Relaxed structures: In5GaAs6

Hydrostatic pressure was applied to In5GaAs6. The atoms and the lattice relaxed at each pressure.

In5GaAs6 (P-4m2), relaxed in LDA (GPAW):
{"group": "P-4m2", "cell": {"a": 4.209, "c": 17.871}, "sites": [["As", "2g", 0, 0.5, 0.2554], ["As", "2g", 0, 0.5, 0.5739], ["As", "2g", 0, 0.5, 0.9148], ["Ga", "1c", 0.5, 0.5, 0.5], ["In", "1a", 0, 0, 0], ["In", "2e", 0, 0, 0.3406], ["In", "2f", 0.5, 0.5, 0.1703]]}

In5GaAs6 (P-4m2), relaxed in SCAN (VASP):
{"group": "P-4m2", "cell": {"a": 4.258, "c": 18.079}, "sites": [["As", "2g", 0, 0.5, 0.2553], ["As", "2g", 0, 0.5, 0.5737], ["As", "2g", 0, 0.5, 0.9149], ["Ga", "1c", 0.5, 0.5, 0.5], ["In", "1a", 0, 0, 0], ["In", "2e", 0, 0, 0.3404], ["In", "2f", 0.5, 0.5, 0.1701]]}

In5GaAs6 (P-4m2), relaxed in optB88-vdW (CP2K):
{"group": "P-4m2", "cell": {"a": 4.346, "c": 18.468}, "sites": [["As", "2g", 0, 0.5, 0.2558], ["As", "2g", 0, 0.5, 0.5734], ["As", "2g", 0, 0.5, 0.9147], ["Ga", "1c", 0.5, 0.5, 0.5], ["In", "1a", 0, 0, 0], ["In", "2e", 0, 0, 0.341], ["In", "2f", 0.5, 0.5, 0.1706]]}

In5GaAs6 (P-4m2), at 0.5 GPa, relaxed in r2SCAN (VASP):
{"group": "P-4m2", "cell": {"a": 4.254, "c": 18.085}, "sites": [["As", "2g", 0, 0.5, 0.2559], ["As", "2g", 0, 0.5, 0.5731], ["As", "2g", 0, 0.5, 0.9147], ["Ga", "1c", 0.5, 0.5, 0.5], ["In", "1a", 0, 0, 0], ["In", "2e", 0, 0, 0.3411], ["In", "2f", 0.5, 0.5, 0.1706]]}

In5GaAs6 (P-4m2), at 0.5 GPa, relaxed in PBEsol (VASP):
{"group": "P-4m2", "cell": {"a": 4.245, "c": 18.039}, "sites": [["As", "2g", 0, 0.5, 0.2559], ["As", "2g", 0, 0.5, 0.5731], ["As", "2g", 0, 0.5, 0.9147], ["Ga", "1c", 0.5, 0.5, 0.5], ["In", "1a", 0, 0, 0], ["In", "2e", 0, 0, 0.3411], ["In", "2f", 0.5, 0.5, 0.1706]]}

In5GaAs6 (P-4m2), at 0.5 GPa, relaxed in LDA (GPAW):
{"group": "P-4m2", "cell": {"a": 4.198, "c": 17.825}, "sites": [["As", "2g", 0, 0.5, 0.2555], ["As", "2g", 0, 0.5, 0.5738], ["As", "2g", 0, 0.5, 0.9148], ["Ga", "1c", 0.5, 0.5, 0.5], ["In", "1a", 0, 0, 0], ["In", "2e", 0, 0, 0.3406], ["In", "2f", 0.5, 0.5, 0.1703]]}

In5GaAs6 (P-4m2), at 1 GPa, relaxed in r2SCAN (VASP):
{"group": "P-4m2", "cell": {"a": 4.242, "c": 18.038}, "sites": [["As", "2g", 0, 0.5, 0.2559], ["As", "2g", 0, 0.5, 0.573], ["As", "2g", 0, 0.5, 0.9147], ["Ga", "1c", 0.5, 0.5, 0.5], ["In", "1a", 0, 0, 0], ["In", "2e", 0, 0, 0.3412], ["In", "2f", 0.5, 0.5, 0.1706]]}

In5GaAs6 (P-4m2), at 1 GPa, relaxed in PBEsol (VASP):
{"group": "P-4m2", "cell": {"a": 4.233, "c": 17.99}, "sites": [["As", "2g", 0, 0.5, 0.2559], ["As", "2g", 0, 0.5, 0.573], ["As", "2g", 0, 0.5, 0.9147], ["Ga", "1c", 0.5, 0.5, 0.5], ["In", "1a", 0, 0, 0], ["In", "2e", 0, 0, 0.3412], ["In", "2f", 0.5, 0.5, 0.1706]]}

In5GaAs6 (P-4m2), at 1 GPa, relaxed in LDA (GPAW):
{"group": "P-4m2", "cell": {"a": 4.187, "c": 17.78}, "sites": [["As", "2g", 0, 0.5, 0.2555], ["As", "2g", 0, 0.5, 0.5738], ["As", "2g", 0, 0.5, 0.9148], ["Ga", "1c", 0.5, 0.5, 0.5], ["In", "1a", 0, 0, 0], ["In", "2e", 0, 0, 0.3406], ["In", "2f", 0.5, 0.5, 0.1704]]}

In5GaAs6 (P-4m2), at 1.5 GPa, relaxed in r2SCAN (VASP):
{"group": "P-4m2", "cell": {"a": 4.232, "c": 17.992}, "sites": [["As", "2g", 0, 0.5, 0.2559], ["As", "2g", 0, 0.5, 0.573], ["As", "2g", 0, 0.5, 0.9147], ["Ga", "1c", 0.5, 0.5, 0.5], ["In", "1a", 0, 0, 0], ["In", "2e", 0, 0, 0.3412], ["In", "2f", 0.5, 0.5, 0.1706]]}

In5GaAs6 (P-4m2), at 1.5 GPa, relaxed in PBEsol (VASP):
{"group": "P-4m2", "cell": {"a": 4.222, "c": 17.943}, "sites": [["As", "2g", 0, 0.5, 0.2559], ["As", "2g", 0, 0.5, 0.573], ["As", "2g", 0, 0.5, 0.9147], ["Ga", "1c", 0.5, 0.5, 0.5], ["In", "1a", 0, 0, 0], ["In", "2e", 0, 0, 0.3412], ["In", "2f", 0.5, 0.5, 0.1706]]}

In5GaAs6 (P-4m2), at 1.5 GPa, relaxed in LDA (GPAW):
{"group": "P-4m2", "cell": {"a": 4.177, "c": 17.738}, "sites": [["As", "2g", 0, 0.5, 0.2555], ["As", "2g", 0, 0.5, 0.5737], ["As", "2g", 0, 0.5, 0.9148], ["Ga", "1c", 0.5, 0.5, 0.5], ["In", "1a", 0, 0, 0], ["In", "2e", 0, 0, 0.3407], ["In", "2f", 0.5, 0.5, 0.1704]]}

In5GaAs6 (P-4m2), at 1.5 GPa, relaxed in optB88-vdW (CP2K):
{"group": "P-4m2", "cell": {"a": 4.303, "c": 18.304}, "sites": [["As", "2g", 0, 0.5, 0.2557], ["As", "2g", 0, 0.5, 0.5733], ["As", "2g", 0, 0.5, 0.9147], ["Ga", "1c", 0.5, 0.5, 0.5], ["In", "1a", 0, 0, 0], ["In", "2e", 0, 0, 0.3409], ["In", "2f", 0.5, 0.5, 0.1705]]}
